Relaxed structures: Hf2TaNiSi4

In Hf2TaNiSi4, every Ni atom was replaced by V, Co, Pd or Pt. Each began in the structure of Hf2TaNiSi4, and the atoms and the lattice relaxed within its symmetry.

Hf2TaVSi4 (Pmm2), unstable to distortion according to a learned potential, relaxed in PBEsol (VASP):
{"group": "Pmm2", "cell": {"a": 3.626, "b": 7.536, "c": 4.545}, "sites": [["Hf", "1a", 0, 0, 0.0481], ["Hf", "1c", 0.5, 0, 0.545], ["Si", "2g", 0, 0.2596, 0.5826], ["Si", "2h", 0.5, 0.2678, 0.0517], ["Ta", "1d", 0.5, 0.5, 0.5208], ["V", "1b", 0, 0.5, 0.0235]]}

Hf2TaCoSi4 (Pmm2), unstable to distortion according to a learned potential, relaxed in PBEsol (VASP):
{"group": "Pmm2", "cell": {"a": 3.73, "b": 6.811, "c": 4.779}, "sites": [["Co", "1b", 0, 0.5, 0.9881], ["Hf", "1a", 0, 0, 0.1022], ["Hf", "1c", 0.5, 0, 0.5978], ["Si", "2g", 0, 0.2667, 0.6286], ["Si", "2h", 0.5, 0.294, 0.9977], ["Ta", "1d", 0.5, 0.5, 0.4653]]}

Hf2TaPdSi4 (Pmm2), unstable to distortion according to a learned potential, relaxed in PBEsol (VASP):
{"group": "Pmm2", "cell": {"a": 3.845, "b": 6.965, "c": 4.734}, "sites": [["Hf", "1a", 0, 0, 0.0897], ["Hf", "1c", 0.5, 0, 0.5862], ["Pd", "1b", 0, 0.5, 0.0096], ["Si", "2g", 0, 0.2609, 0.6037], ["Si", "2h", 0.5, 0.2745, 0.0154], ["Ta", "1d", 0.5, 0.5, 0.4824]]}

Hf2TaPtSi4 (Pmm2), unstable to distortion according to a learned potential, relaxed in PBEsol (VASP):
{"group": "Pmm2", "cell": {"a": 3.856, "b": 6.915, "c": 4.776}, "sites": [["Hf", "1a", 0, 0, 0.0859], ["Hf", "1c", 0.5, 0, 0.5834], ["Pt", "1b", 0, 0.5, 0.0113], ["Si", "2g", 0, 0.2606, 0.6075], ["Si", "2h", 0.5, 0.2743, 0.0145], ["Ta", "1d", 0.5, 0.5, 0.4814]]}
